CrMoB (P4/mbm)

This crystal was built from Mo2B (I4/mcm) by making a 1 + 1 superlattice of Mo and Cr (001) planes.

How was it computed?
The geometry is from r2SCAN (our DFT code, 500 eV cutoff) under symmetry constraints. Values from the hybrid HSE06 (our DFT code), PBEsol (our DFT code) and the machine-learned potential MACE-MPA-0 follow a separate relaxation.

Computing times, on virtual CPUs of a shared AMD EPYC server
Method | k-points | One run
r2SCAN (our DFT code) | 7×6×6 | 38 s on 1 CPU
r2SCAN (VASP) | 7×6×6 | not given
PBEsol (our DFT code) | 7×6×6 | 21 s on 1 CPU
TM (VASP) | 7×6×6 | not given
r2SCAN+rVV10 (our DFT code) | 7×6×6 | 28 s on 1 CPU
HSE06 (our DFT code) | 7×6×6 | 53 s on 6 CPUs
MACE-MPA-0 | n/a | under 1 s on 1 CPU
One run is the wall time to compute the 12-atom cell from scratch, at fixed geometry with those k-points, plus any analysis of its bands, orbitals and charges, which differs between methods.

The properties listed below are for a state with no moment on Cr. HSE06 tends to make a metal's bands too wide and its moments too large, so a GGA is often nearer to measurement. The density of states is a broadened average over interpolated bands, and can be 20% or more from the value at the Fermi level itself.

Where are the atoms?
The crystal is tetragonal (P4/mbm). Its primitive cell in extended XYZ format, in Å:
12
Lattice="0 0 4.5496 5.3178 0 0 0 5.3178 0" pbc="T T T"
B 0 0 0.915
B 2.659 2.659 3.634
B 2.659 2.659 0.915
B 0 0 3.634
Cr 4.457 1.798 0
Cr 0.861 3.52 0
Cr 3.52 4.457 0
Cr 1.798 0.861 0
Mo 1.737 4.395 2.275
Mo 3.581 0.922 2.275
Mo 0.922 1.737 2.275
Mo 4.395 3.581 2.275

What is known of its stability?
At 0 K, PBEsol finds no imaginary vibration at the zone centre.

What does the calculation predict?
Property | r2SCAN | HSE06 | PBEsol | MACE-MPA-0
Formation energy (eV/atom) | −0.252 | 0.018 | −0.373 | −0.308
Volume per atom (Å³) | 10.72 | 10.54 | 10.57 | 10.76
Bulk modulus (GPa) | n/a | n/a | 306 | 256
Density of states within 0.4 eV of E_F (states/eV per atom) | 0.70 | 0.48 | 0.75 | n/a
Shear modulus (GPa) | n/a | n/a | 175 | 151
Debye temperature from elasticity (K) | n/a | n/a | 692 | 643

It has no band gap in r2SCAN, and the states at the Fermi level are mainly Cr d and Mo d. It has none in HSE06 either.